Crystal record: NbW3S8 (C2/m)

This crystal was modelled from NbS2 (P-3m1) by replacing 75% of the Nb by W in an ordered pattern.

How was it computed?
r2SCAN+D3(BJ): meta-GGA DFT, gave the structure
rVV10: plane-wave DFT, relaxed for itself

Computing times, on virtual CPUs of a shared AMD EPYC server
Method | k-points | One run
r2SCAN+D3(BJ) | 6×6×6 | 2.2 min on 1 CPU
rVV10 | 6×6×6 | 74 s on 1 CPU
One run is the wall time to compute the 12-atom cell from scratch, at fixed geometry with those k-points, plus any analysis of its bands, orbitals and charges, which differs between methods.

A machine-learned potential finds that this structure, once disturbed, distorts and gains at least 59 meV per atom. The formation energy's elemental references include the S8 molecule. The density of states is a broadened average over interpolated bands, and can be 20% or more from the value at the Fermi level itself.

Where are the atoms?
data_NbW3S8
_symmetry_space_group_name_H-M 'C2/m'
_symmetry_Int_Tables_number 12
_cell_length_a 11.25
_cell_length_b 6.495
_cell_length_c 8.23
_cell_angle_alpha 90
_cell_angle_beta 133.08
_cell_angle_gamma 90
loop_
_atom_site_label
_atom_site_fract_x
_atom_site_fract_y
_atom_site_fract_z
S1 0.0441 0.246 0.2578
S2 0.2934 0 0.2537
S3 0.202 0 0.7425
W1 0.25 0.25 0
W2 0 0 0
Nb1 0 0.5 0

What does the calculation predict?
Property | Method and value
Formation energy (eV/atom) | r2SCAN+D3(BJ) gives −0.829, rVV10 gives −0.755
Volume per atom (Å³) | r2SCAN+D3(BJ) gives 18.30, rVV10 gives 18.89
Bulk modulus (GPa) | rVV10 gives 50
Density of states within 0.4 eV of E_F (states/eV per atom) | r2SCAN+D3(BJ) gives 0.38, rVV10 gives 0.44
Shear modulus (GPa) | rVV10 gives 31

It has no band gap in r2SCAN+D3(BJ), and the states at the Fermi level are mainly W d and S p.

What is known of its stability?
At 0 K, r2SCAN+D3(BJ) finds it unstable, with imaginary vibration at the zone centre (down to 148i cm⁻¹).